Crystal record: Ti3CrC4 (R-3m)

The starting structure is that of WTi3C4 (R-3m), with W replaced by Cr.

How was it computed?
We optimised the atoms and lattice with plane-wave PBEsol in Quantum ESPRESSO, keeping the symmetry. We then ran r2SCAN (VASP) and SCAN+rVV10 (VASP) on the result. For comparison we relaxed it with the machine-learned potential SevenNet-0.

Computing times, on virtual CPUs of a shared Intel Xeon server
Method | k-points | One run
PBEsol (Quantum ESPRESSO) | 13×13×13 | 4.2 min on 16 CPUs
r2SCAN (VASP) | 13×13×13 | not given
SCAN+rVV10 (VASP) | 13×13×13 | not given
RPA@r2SCAN (VASP) | n/a | not given
SevenNet-0 | n/a | under 1 s on 1 CPU
PBEsol+DMFT (w2dynamics) | 14×14×14 | not given
One run is the wall time to compute the 8-atom cell from scratch, at fixed geometry with those k-points, plus any analysis of its bands, orbitals and charges, which differs between methods. The RPA's time for a cell covers about twenty starts of its program, on the primitive cell and several k-meshes, which count as one run. DMFT's k-points and times are for primitive cells, which can have fewer atoms, and one run covers its bands and all the iterations of its loop.

The formation energy's elemental references include diamond-cubic C. SCAN+rVV10 is the meta-GGA SCAN with nonlocal correlation for dispersion forces. The density of states is a broadened average over interpolated bands, and can be 20% or more from the value at the Fermi level itself. The spins were started parallel, and another order may lie lower.

Where are the atoms?
The crystal is trigonal, R-3m (No. 166, hexagonal axes), with a = 2.986 Å, c = 29.230 Å. Its sites are C 6c (0, 0, 0.1237), 6c (0, 0, 0.3713); Ti 6c (0, 0, 0.2525), 3b (0, 0, 1/2); Cr 3a (0, 0, 0).

What is known of its stability?
At 0 K, SevenNet-0 finds it unstable, with imaginary vibration in a supercell of 32 atoms (down to 59i cm⁻¹). The RPA's numerical error is about 5 meV per atom in a crystal with a clear gap and 15 in one without, or at times three times that, so it doesn't resolve smaller differences. Its formation energies count from magnetic elements whose own energies can be 0.1 to 0.2 eV per atom off. In RPA@r2SCAN (VASP), at the PBEsol geometry and so with some strain energy, this crystal's formation energy from the elements is −0.654 eV/atom.

What does the calculation predict?
Property | Method and value
Formation energy (eV/atom) | PBEsol gives −0.678, SevenNet-0 gives −0.670
Spin moment per atom (μB) | PBEsol gives 0.02, r2SCAN gives 0.19, SCAN+rVV10 gives 0.19
Volume per atom (Å³) | PBEsol gives 9.41, SevenNet-0 gives 9.68
Bulk modulus (GPa) | SevenNet-0 gives 285
Density of states at E_F (states/eV per atom) | PBEsol gives 0.34, r2SCAN gives 0.32, SCAN+rVV10 gives 0.32

It has no band gap in PBEsol, and the states at the Fermi level are mainly Cr d and Ti d. Dynamical mean-field theory (PBEsol+DMFT in w2dynamics; U = 4.5 eV and J = 0.7 eV on Cr d; U = 3.7 eV and J = 0.57 eV on Ti d) describes the paramagnet at 600 K. Such results depend on U and J. The paramagnet is a Fermi liquid. It has a mass enhancement of 1.4 and no large unscreened d moment.